Computed properties of CdZn3TeSe3 (Pm)

This crystal was modelled from CdZn3Se4 (Pmm2; itself made from ZnSe by substitution) by replacing 25% of the Se by Te in an ordered pattern.

We optimised the atoms and lattice with plane-wave HSE06 in our DFT code, keeping the symmetry. For comparison we relaxed it with r2SCAN (our DFT code) and the machine-learned potential MACE-MPA-0.

Computing times, on virtual CPUs of a shared AMD EPYC server
Method | k-points | One run
HSE06 (our DFT code) | 6×3×5 | 1.7 min on 4 CPUs
r2SCAN (our DFT code) | 6×3×5 | 92 s on 1 CPU
rSCAN (GPAW) | 6×3×5 | not given
MN15 (VASP) | 4×2×3 | not given
MACE-MPA-0 | n/a | under 1 s on 1 CPU
One run is the wall time to compute the 8-atom cell from scratch, at fixed geometry with those k-points, plus any analysis of its bands, orbitals and charges, which differs between methods.

Spin-orbit coupling is left out of the properties listed below, though the crystal holds Te.

data_CdZn3TeSe3
_symmetry_space_group_name_H-M 'Pm'
_symmetry_Int_Tables_number 6
_cell_length_a 5.915
_cell_length_b 4.186
_cell_length_c 8.379
_cell_angle_alpha 90
_cell_angle_beta 90.19
_cell_angle_gamma 90
loop_
_atom_site_label
_atom_site_fract_x
_atom_site_fract_y
_atom_site_fract_z
Zn1 0.992 0 0.0125
Zn2 0.4929 0.5 0.2416
Zn3 0.5259 0.5 0.7577
Te1 0.2592 0 0.7617
Se1 0.2617 0 0.2373
Se2 0.7577 0.5 0.0083
Se3 0.7193 0.5 0.4934
Cd1 0.9914 0 0.4874

Method | Band gap (eV) | Formation energy (eV/atom) | Volume per atom (Å³) | Bulk modulus (GPa)
HSE06 | 1.71 | −0.764 | 25.93 | n/a
r2SCAN | 1.29 | −0.735 | 25.56 | n/a
MACE-MPA-0 | n/a | −0.626 | 26.69 | 48

In HSE06 the gap is direct. MN15 typically makes a semiconductor's gap 1.1 eV too wide. The hybrid MN15 in the program VASP disagrees on the band gap, giving 2.81 eV. PBEsol in our DFT code disagrees on the band gap, giving 0.73 eV. MS0 in the program VASP has no result, as its relaxation didn't settle in 14 steps.

At 0 K, HSE06 finds no imaginary vibration at the zone centre. Its HSE06 energy of mixing from CdZn3Se4 and CdZn3Te4 in the Pmm2 structure is +15 meV/atom.